Relaxed structures: ScTi4Rh5

Films of ScTi4Rh5 were cut with (110) or (101) faces. Each has the bulk's composition, and bare surfaces. Indices refer to the conventional cell of the ordered crystal (P4/mmm). On the cubic axes of the simpler crystal in which Sc and Ti aren't told apart, (110) is of the type {110} and (101) is of the type {510}. The in-plane lattice was held at the bulk's, and all atoms relaxed.

ScTi4Rh5 (P4/mmm), relaxed in PBEsol:
{"group": "P4/mmm", "cell": {"a": 2.973, "c": 16.756}, "sites": [["Rh", "1d", 0.5, 0.5, 0.5], ["Rh", "2h", 0.5, 0.5, 0.1117], ["Rh", "2h", 0.5, 0.5, 0.3029], ["Sc", "1a", 0, 0, 0], ["Ti", "2g", 0, 0, 0.2038], ["Ti", "2g", 0, 0, 0.4012]]}

The (110) surface of ScTi4Rh5 (P4/mmm), 8.4 Å film, relaxed in r2SCAN:
40
Lattice="16.8172 0 0 0 4.2415 0 0 0 19.3079" pbc="T T F"
Sc 0 2.121 6.274
Ti 6.776 2.121 6.294
Ti 10.041 2.121 6.294
Ti 3.479 2.121 6.354
Ti 13.338 2.121 6.354
Rh 2.012 0 6.621
Rh 5.214 0 6.615
Rh 8.409 0 6.598
Rh 11.603 0 6.615
Rh 14.806 0 6.621
Ti 6.791 0 8.53
Ti 10.026 0 8.53
Sc 0 0 8.558
Ti 3.512 0 8.551
Ti 13.306 0 8.551
Rh 2.058 2.121 8.59
Rh 5.258 2.121 8.583
Rh 8.409 2.121 8.579
Rh 11.559 2.121 8.583
Rh 14.759 2.121 8.59
Rh 2.058 0 10.718
Rh 5.258 0 10.725
Rh 8.409 0 10.729
Rh 11.559 0 10.725
Rh 14.759 0 10.718
Sc 0 2.121 10.75
Ti 3.512 2.121 10.757
Ti 6.791 2.121 10.778
Ti 10.026 2.121 10.778
Ti 13.306 2.121 10.757
Rh 2.012 2.121 12.687
Rh 5.214 2.121 12.693
Rh 8.409 2.121 12.71
Rh 11.603 2.121 12.693
Rh 14.806 2.121 12.687
Sc 0 0 13.034
Ti 3.479 0 12.954
Ti 6.776 0 13.014
Ti 10.041 0 13.014
Ti 13.338 0 12.954

The (110) surface of ScTi4Rh5 (P4/mmm), 8.4 Å film, relaxed in PBEsol:
40
Lattice="16.7566 0 0 0 4.2046 0 0 0 19.3079" pbc="T T F"
Sc 0 2.102 6.284
Ti 6.749 2.102 6.337
Ti 10.008 2.102 6.337
Ti 3.47 2.102 6.388
Ti 13.286 2.102 6.388
Rh 1.984 0 6.639
Rh 5.184 0 6.638
Rh 8.378 0 6.621
Rh 11.573 0 6.638
Rh 14.773 0 6.639
Sc 0 0 8.56
Ti 3.481 0 8.567
Ti 6.759 0 8.552
Ti 9.997 0 8.552
Ti 13.275 0 8.567
Rh 2.002 2.102 8.595
Rh 5.205 2.102 8.589
Rh 8.378 2.102 8.584
Rh 11.552 2.102 8.589
Rh 14.755 2.102 8.595
Rh 2.002 0 10.713
Rh 5.205 0 10.719
Rh 8.378 0 10.724
Rh 11.552 0 10.719
Rh 14.755 0 10.713
Sc 0 2.102 10.748
Ti 3.481 2.102 10.741
Ti 13.275 2.102 10.741
Ti 6.759 2.102 10.756
Ti 9.997 2.102 10.756
Rh 1.984 2.102 12.669
Rh 5.184 2.102 12.67
Rh 8.378 2.102 12.686
Rh 11.573 2.102 12.67
Rh 14.773 2.102 12.669
Ti 3.47 0 12.92
Ti 13.286 0 12.92
Sc 0 0 13.023
Ti 6.749 0 12.971
Ti 10.008 0 12.971

The (101) surface of ScTi4Rh5 (P4/mmm), 11.7 Å film, relaxed in r2SCAN:
40
Lattice="17.0825 0 0 0 2.9992 0 0 0 24.1327" pbc="T T F"
Ti 9.779 0 6.636
Rh 1.714 1.5 6.625
Rh 4.782 1.5 7.286
Ti 13.155 0 7.353
Sc 16.769 0 7.379
Rh 8.194 1.5 7.831
Ti 2.935 0 8.143
Rh 11.138 1.5 8.195
Ti 6.153 0 8.678
Rh 14.787 1.5 8.658
Rh 1.079 1.5 9.396
Ti 9.362 0 9.606
Ti 12.799 0 9.892
Rh 4.206 1.5 10.047
Sc 16.088 0 10.531
Rh 7.275 1.5 10.588
Ti 2.27 0 11.189
Rh 10.973 1.5 11.207
Ti 5.549 0 11.828
Rh 14.025 1.5 11.764
Ti 8.925 0 12.305
Rh 0.449 1.5 12.369
Ti 12.204 0 12.944
Rh 3.501 1.5 12.925
Rh 7.199 1.5 13.544
Sc 15.468 0 13.601
Rh 10.268 1.5 14.086
Ti 1.675 0 14.241
Ti 5.112 0 14.526
Rh 13.395 1.5 14.737
Ti 8.321 0 15.455
Rh 16.769 1.5 15.475
Rh 3.336 1.5 15.938
Ti 11.538 0 15.989
Rh 6.279 1.5 16.301
Ti 1.319 0 16.78
Sc 14.788 0 16.754
Rh 9.692 1.5 16.847
Ti 4.694 0 17.496
Rh 12.759 1.5 17.508

The (101) surface of ScTi4Rh5 (P4/mmm), 11.7 Å film, relaxed in PBEsol:
40
Lattice="17.0183 0 0 0 2.9731 0 0 0 24.1327" pbc="T T F"
Ti 9.764 0 6.698
Rh 1.708 1.487 6.661
Ti 13.1 0 7.344
Rh 4.754 1.487 7.315
Sc 16.703 0 7.406
Rh 8.152 1.487 7.859
Ti 2.926 0 8.178
Rh 11.127 1.487 8.245
Ti 6.13 0 8.708
Rh 14.713 1.487 8.677
Rh 1.058 1.487 9.406
Ti 9.333 0 9.623
Ti 12.761 0 9.918
Rh 4.208 1.487 10.063
Sc 16.021 0 10.538
Rh 7.26 1.487 10.601
Ti 2.264 0 11.184
Rh 10.942 1.487 11.215
Ti 5.526 0 11.843
Rh 13.968 1.487 11.773
Ti 8.893 0 12.29
Rh 0.451 1.487 12.36
Ti 12.155 0 12.948
Rh 3.478 1.487 12.918
Rh 7.16 1.487 13.531
Sc 15.417 0 13.595
Rh 10.212 1.487 14.07
Ti 1.658 0 14.215
Ti 5.087 0 14.509
Rh 13.362 1.487 14.727
Ti 8.289 0 15.425
Rh 16.725 1.487 15.456
Rh 3.292 1.487 15.887
Ti 11.494 0 15.955
Rh 6.267 1.487 16.273
Sc 14.735 0 16.726
Ti 1.319 0 16.789
Rh 9.665 1.487 16.817
Ti 4.655 0 17.435
Rh 12.712 1.487 17.472
